Relaxed structures: YCuZnAl2

In YCuZnAl2, every Cu atom was replaced by Co, Ag or Au. Each began in the structure of YCuZnAl2, and the atoms and the lattice relaxed within its symmetry.

YCuZnAl2 (I4mm), relaxed in HSE12s (our DFT code):
{"group": "I4mm", "cell": {"a": 4.099, "c": 10.733}, "sites": [["Al", "4b", 0, 0.5, 0.2445], ["Cu", "2a", 0, 0, 0.6175], ["Y", "2a", 0, 0, 0.9982], ["Zn", "2a", 0, 0, 0.3945]]}

YCoZnAl2 (I4mm), relaxed in PBEsol (our DFT code):
{"group": "I4mm", "cell": {"a": 3.998, "c": 10.57}, "sites": [["Al", "4b", 0, 0.5, 0.2402], ["Co", "2a", 0, 0, 0.6204], ["Y", "2a", 0, 0, 0.9988], ["Zn", "2a", 0, 0, 0.3994]]}

YCoZnAl2 (I4mm), relaxed in LDA (VASP):
{"group": "I4mm", "cell": {"a": 3.961, "c": 10.472}, "sites": [["Al", "4b", 0, 0.5, 0.2404], ["Co", "2a", 0, 0, 0.6202], ["Y", "2a", 0, 0, 0.9987], ["Zn", "2a", 0, 0, 0.3994]]}

YCoZnAl2 (I4mm), relaxed in HSE06 (our DFT code):
{"group": "I4mm", "cell": {"a": 4.065, "c": 10.48}, "sites": [["Al", "4b", 0, 0.5, 0.2371], ["Co", "2a", 0, 0, 0.6265], ["Y", "2a", 0, 0, 0.9966], ["Zn", "2a", 0, 0, 0.4019]]}

YCoZnAl2 (I4mm), relaxed in HSE12s (our DFT code):
{"group": "I4mm", "cell": {"a": 4.1, "c": 10.324}, "sites": [["Al", "4b", 0, 0.5, 0.2357], ["Co", "2a", 0, 0, 0.6295], ["Y", "2a", 0, 0, 0.9982], ["Zn", "2a", 0, 0, 0.4]]}

YAgZnAl2 (I4mm), relaxed in HSE12s (our DFT code):
{"group": "I4mm", "cell": {"a": 4.109, "c": 11.496}, "sites": [["Ag", "2a", 0, 0, 0.6112], ["Al", "4b", 0, 0.5, 0.2527], ["Y", "2a", 0, 0, 0.992], ["Zn", "2a", 0, 0, 0.3905]]}

YAuZnAl2 (I4mm), relaxed in HSE12s (our DFT code):
{"group": "I4mm", "cell": {"a": 4.123, "c": 11.29}, "sites": [["Al", "4b", 0, 0.5, 0.2503], ["Au", "2a", 0, 0, 0.614], ["Y", "2a", 0, 0, 0.9944], ["Zn", "2a", 0, 0, 0.39]]}

YAgZnAl2 (I4mm), held on the lattice of YCuZnAl2, relaxed in r2SCAN (our DFT code):
{"group": "I4mm", "cell": {"a": 4.066, "c": 10.647}, "sites": [["Ag", "2a", 0, 0, 0.614], ["Al", "4b", 0, 0.5, 0.2529], ["Y", "2a", 0, 0, 0.9924], ["Zn", "2a", 0, 0, 0.3869]]}

YAgZnAl2 (I4mm), held on the lattice of YCuZnAl2, relaxed in PBEsol (our DFT code):
{"group": "I4mm", "cell": {"a": 4.04, "c": 10.613}, "sites": [["Ag", "2a", 0, 0, 0.6139], ["Al", "4b", 0, 0.5, 0.2529], ["Y", "2a", 0, 0, 0.9917], ["Zn", "2a", 0, 0, 0.3876]]}

YAgZnAl2 (I4mm), held on the lattice of YCuZnAl2, relaxed in LDA (VASP):
{"group": "I4mm", "cell": {"a": 4.007, "c": 10.498}, "sites": [["Ag", "2a", 0, 0, 0.614], ["Al", "4b", 0, 0.5, 0.2529], ["Y", "2a", 0, 0, 0.992], ["Zn", "2a", 0, 0, 0.3873]]}

YAgZnAl2 (I4mm), held on the lattice of YCuZnAl2, relaxed in HSE06 (our DFT code):
{"group": "I4mm", "cell": {"a": 4.089, "c": 10.72}, "sites": [["Ag", "2a", 0, 0, 0.6148], ["Al", "4b", 0, 0.5, 0.2526], ["Y", "2a", 0, 0, 0.9914], ["Zn", "2a", 0, 0, 0.3878]]}

YAgZnAl2 (I4mm), held on the lattice of YCuZnAl2, relaxed in HSE12s (our DFT code):
{"group": "I4mm", "cell": {"a": 4.099, "c": 10.734}, "sites": [["Ag", "2a", 0, 0, 0.6149], ["Al", "4b", 0, 0.5, 0.2524], ["Y", "2a", 0, 0, 0.9915], ["Zn", "2a", 0, 0, 0.388]]}
